Relaxed structures: MgZnO2

Hydrostatic pressure was applied to MgZnO2. The atoms and the lattice relaxed at each pressure.

MgZnO2 (P3m1), relaxed in PBE (VASP):
{"group": "P3m1", "cell": {"a": 3.3, "c": 5.208}, "sites": [["Mg", "1a", 0, 0, 0.506], ["O", "1a", 0, 0, 0.1212], ["O", "1b", "1/3", "2/3", 0.6131], ["Zn", "1b", "1/3", "2/3", 0.9991]]}

MgZnO2 (P3m1), relaxed in WC (SIESTA):
{"group": "P3m1", "cell": {"a": 3.294, "c": 5.081}, "sites": [["Mg", "1a", 0, 0, 0.5095], ["O", "1a", 0, 0, 0.1148], ["O", "1b", "1/3", "2/3", 0.6125], ["Zn", "1b", "1/3", "2/3", 0.0026]]}

MgZnO2 (P3m1), at 5 GPa, relaxed in PBE (VASP):
{"group": "P3m1", "cell": {"a": 3.264, "c": 5.125}, "sites": [["Mg", "1a", 0, 0, 0.5068], ["O", "1a", 0, 0, 0.1208], ["O", "1b", "1/3", "2/3", 0.6119], ["Zn", "1b", "1/3", "2/3", 0]]}

MgZnO2 (P3m1), at 5 GPa, relaxed in r2SCAN (our DFT code):
{"group": "P3m1", "cell": {"a": 3.231, "c": 5.048}, "sites": [["Mg", "1a", 0, 0, 0.5071], ["O", "1a", 0, 0, 0.1186], ["O", "1b", "1/3", "2/3", 0.6125], ["Zn", "1b", "1/3", "2/3", 0.0012]]}

MgZnO2 (P3m1), at 10 GPa, relaxed in PBE (VASP):
{"group": "P3m1", "cell": {"a": 3.236, "c": 5.045}, "sites": [["Mg", "1a", 0, 0, 0.508], ["O", "1a", 0, 0, 0.12], ["O", "1b", "1/3", "2/3", 0.6103], ["Zn", "1b", "1/3", "2/3", 0.0011]]}

MgZnO2 (P3m1), at 10 GPa, relaxed in r2SCAN (our DFT code):
{"group": "P3m1", "cell": {"a": 3.209, "c": 4.963}, "sites": [["Mg", "1a", 0, 0, 0.5087], ["O", "1a", 0, 0, 0.1172], ["O", "1b", "1/3", "2/3", 0.6104], ["Zn", "1b", "1/3", "2/3", 0.003]]}

MgZnO2 (P3m1), at 15 GPa, relaxed in PBE (VASP):
{"group": "P3m1", "cell": {"a": 3.219, "c": 4.947}, "sites": [["Mg", "1a", 0, 0, 0.5103], ["O", "1a", 0, 0, 0.1178], ["O", "1b", "1/3", "2/3", 0.6076], ["Zn", "1b", "1/3", "2/3", 0.0036]]}

MgZnO2 (P3m1), at 15 GPa, relaxed in r2SCAN (our DFT code):
{"group": "P3m1", "cell": {"a": 3.208, "c": 4.816}, "sites": [["Mg", "1a", 0, 0, 0.5137], ["O", "1a", 0, 0, 0.1121], ["O", "1b", "1/3", "2/3", 0.605], ["Zn", "1b", "1/3", "2/3", 0.0085]]}
